Orthorhombic Cs3CuNiO4 from first principles

The starting structure is that of K3Cu2O4 (Cmcm), with the Cu on one of its sites replaced by Ni, and K replaced by Cs.

Method
VASP relaxed the atoms and the lattice in PBE+U, with PBE PAW potentials (O, Ni_pv, Cu, Cs_sv), a 520 eV cutoff, Gaussian smearing of 0.05 eV, U = 6.2 eV on Ni d and 4×4×2 k-points along the computed cell's own vectors. r2SCAN was run once at that geometry, with no U, from the same starting spins. The spins are collinear and spin–orbit coupling is left out, so no moment has an orbital part. An atom's moment is the part within a sphere round it, so the atoms' moments needn't add up to the cell's.

Computing times, on virtual CPUs of a shared server
Method | k-points | Work | Runs | Total CPU time
PBE+U (VASP) | 4×4×2 | 1 cell of 18 atoms, relaxed | 13 | 6.7 h
r2SCAN (VASP) | 4×4×2 | 1 cell of 18 atoms, fixed geometry | 1 | 55 min
A total includes any relaxation, mostly from another method's geometry, and further runs for band edges, spin states, other properties or references, whose cells and meshes can differ.

The PBE+U formation energy is against the pure elements, each relaxed by the same method but with no U on Ni. It includes the fitted corrections of Wang et al. (2021) that the Materials Project uses: −0.687 eV for each O and −2.541 eV for each Ni. In a test on known compounds, such values lay typically 0.05 eV per atom from measured enthalpies, and over 0.18 in one case of ten. It doesn't show whether the crystal is stable against other compounds.

Structure
The crystal is orthorhombic (Cmcm). Its 18-atom cell in extended XYZ format, in Å:
18
Lattice="3.2461 -5.1628 0 3.2461 5.1628 0 0 0 11.0634" pbc="T T T"
O 1.241 -0.513 1.313
O 1.241 0.513 9.751
O 1.241 -0.513 4.219
O 1.241 0.513 6.844
O 5.251 0.513 9.751
O 5.251 -0.513 1.313
O 5.251 0.513 6.844
O 5.251 -0.513 4.219
Ni 3.246 -4.654 8.298
Ni 3.246 4.654 2.766
Cu 0 0 0
Cu 0 0 5.532
Cs 3.246 -1.622 10.193
Cs 3.246 1.622 0.87
Cs 3.246 -1.622 6.402
Cs 3.246 1.622 4.661
Cs 3.246 2.045 8.298
Cs 3.246 -2.045 2.766

Spin moments in μB, in the same order of atoms:
PBE+U: 0.00 0.00 0.00 0.00 0.00 0.00 0.00 0.00 0.00 0.00 0.00 0.00 0.00 0.00 0.00 0.00 0.00 0.00
r2SCAN: 0.00 0.00 0.00 0.00 0.00 0.00 0.00 0.00 0.00 0.00 0.00 0.00 0.00 0.00 0.00 0.00 0.00 0.00

Results
Property | Method and value
Net spin moment of the 18-atom cell | PBE+U gives 0.00 μB, r2SCAN gives 0.00 μB
Formation energy | PBE+U gives −1.286 eV/atom
Volume | PBE+U gives 20.60 Å³ per atom

In PBE+U the state given has no atom with a moment of 0.1 μB or more, and a gap at the computed k-points. Its spins started with sizes of 1 μB on Ni and 1 μB on Cu. The crystal was first relaxed from a start with parallel spins, and one other pattern of signs was then tried at that geometry. That ended with much the same moments as the first. An order that wasn't tried may lie lower. The relaxation kept the symmetry of the atoms and their starting spins. Any distortions of under 0.02 Å were then averaged out.